Relaxed structures: W2MoS4Se2

The amount of Fe in a sheet of W2MoS4Se2 was varied, by putting it in place of one W atom (next to 6 S) in cells of 27 and 18 atoms. In each cell the atoms and the in-plane lattice relaxed.

A sheet of W2MoS4Se2, relaxed in r2SCAN (VASP):
9
Lattice="8.5338 0.0006 0 -0.6115 3.1716 0 0 0 16.4039" pbc="T T F"
Se 6.098 2.82 6.522
S 3.629 0.7 6.652
S 0.634 1.767 6.653
Mo 0.049 0.009 8.201
W 5.442 1.049 8.201
W 2.429 2.113 8.201
S 3.629 0.7 9.75
S 0.634 1.767 9.748
Se 6.098 2.82 9.879

A sheet of W2MoS4Se2, relaxed in PBEsol (GPAW):
9
Lattice="8.4208 -0.0001 0 -0.6037 3.1309 0 0 0 16.4039" pbc="T T F"
Se 6.021 2.784 6.511
S 3.583 0.691 6.643
S 0.619 1.743 6.647
Mo 0.042 0.008 8.201
W 5.375 1.036 8.201
W 2.397 2.086 8.201
S 3.583 0.691 9.759
S 0.619 1.743 9.754
Se 6.021 2.784 9.891

Fe substituting for W (next to 6 S) in a sheet of W2MoS4Se2, 16.7% Fe, spin-polarized, relaxed in r2SCAN (VASP):
27
Lattice="7.2623 6.3609 0 -9.1067 3.2049 0 0 0 16.4039" pbc="T T F"
Se -2.422 2.824 6.503
Se -3.088 6.019 6.533
Se 5.45 6.027 6.503
S -0.007 4.974 6.646
S 2.387 7.075 6.64
S -0.616 8.134 6.646
S 2.964 3.849 6.721
S -5.539 3.922 6.721
S 0.752 1.799 6.759
Mo -0.584 3.233 8.201
W -3.689 4.205 8.201
W 4.786 4.274 8.201
Fe -6.587 5.344 8.201
W 1.765 5.343 8.201
Mo -1.204 6.382 8.201
W 4.196 7.423 8.201
W 1.166 8.451 8.201
Mo -1.8 9.536 8.201
S 0.752 1.799 9.643
S 2.964 3.849 9.681
S -5.539 3.922 9.681
S -0.007 4.974 9.756
S 2.387 7.075 9.762
S -0.616 8.134 9.756
Se -2.422 2.824 9.899
Se -3.088 6.019 9.869
Se 5.45 6.027 9.899

Fe substituting for W (next to 6 S) in a sheet of W2MoS4Se2, 16.7% Fe, spin-polarized, relaxed in PBEsol (GPAW):
27
Lattice="7.1588 6.2672 0 -8.9758 3.1564 0 0 0 16.4039" pbc="T T F"
Se -2.386 2.784 6.489
Se -3.033 5.931 6.516
Se 5.373 5.937 6.489
S -0.012 4.898 6.638
S 2.359 6.971 6.626
S -0.612 8.013 6.638
S 2.918 3.78 6.713
S -5.467 3.873 6.713
S 0.744 1.772 6.756
Mo -0.585 3.185 8.201
W -3.63 4.155 8.201
W 4.728 4.202 8.201
Fe -6.488 5.265 8.201
W 1.742 5.267 8.201
Mo -1.19 6.286 8.201
W 4.141 7.314 8.201
W 1.153 8.324 8.201
Mo -1.781 9.391 8.201
S 0.744 1.772 9.646
S 2.918 3.78 9.688
S -5.467 3.873 9.688
S -0.012 4.898 9.763
S 2.359 6.971 9.776
S -0.612 8.013 9.763
Se -2.386 2.784 9.913
Se -3.033 5.931 9.886
Se 5.373 5.937 9.913

Fe substituting for W (next to 6 S) in a sheet of W2MoS4Se2, 25% Fe, spin-polarized, relaxed in r2SCAN (VASP):
18
Lattice="8.505 -0.0081 0 -1.2254 6.3798 0 0 0 16.4039" pbc="T T F"
Se 6.045 2.819 6.527
Se 5.466 6.032 6.499
S 3.597 0.701 6.69
S 0.707 1.786 6.732
S 3.002 3.901 6.683
S 0.001 4.947 6.651
W 5.425 1.022 8.201
Fe 2.426 2.135 8.201
Mo -0.589 3.203 8.201
W 4.809 4.279 8.201
W 1.794 5.307 8.201
Mo -1.183 6.359 8.201
S 3.597 0.701 9.712
S 0.707 1.786 9.669
S 3.002 3.901 9.718
S 0.001 4.947 9.751
Se 6.045 2.819 9.874
Se 5.466 6.032 9.903

Fe substituting for W (next to 6 S) in a sheet of W2MoS4Se2, 25% Fe, spin-polarized, relaxed in PBEsol (GPAW):
18
Lattice="8.3622 -0.0083 0 -1.2051 6.284 0 0 0 16.4039" pbc="T T F"
Se 5.958 2.777 6.507
Se 5.367 5.941 6.492
S -0.008 4.874 6.639
S 3.52 0.706 6.686
S 0.711 1.76 6.728
S 2.946 3.819 6.679
W 5.328 1.024 8.201
Fe 2.404 2.112 8.201
Mo -0.575 3.154 8.201
W 4.734 4.197 8.201
W 1.762 5.224 8.201
Mo -1.166 6.266 8.201
S 3.52 0.706 9.716
S 0.711 1.76 9.674
S 2.946 3.819 9.723
S -0.008 4.874 9.762
Se 5.958 2.777 9.895
Se 5.367 5.941 9.91
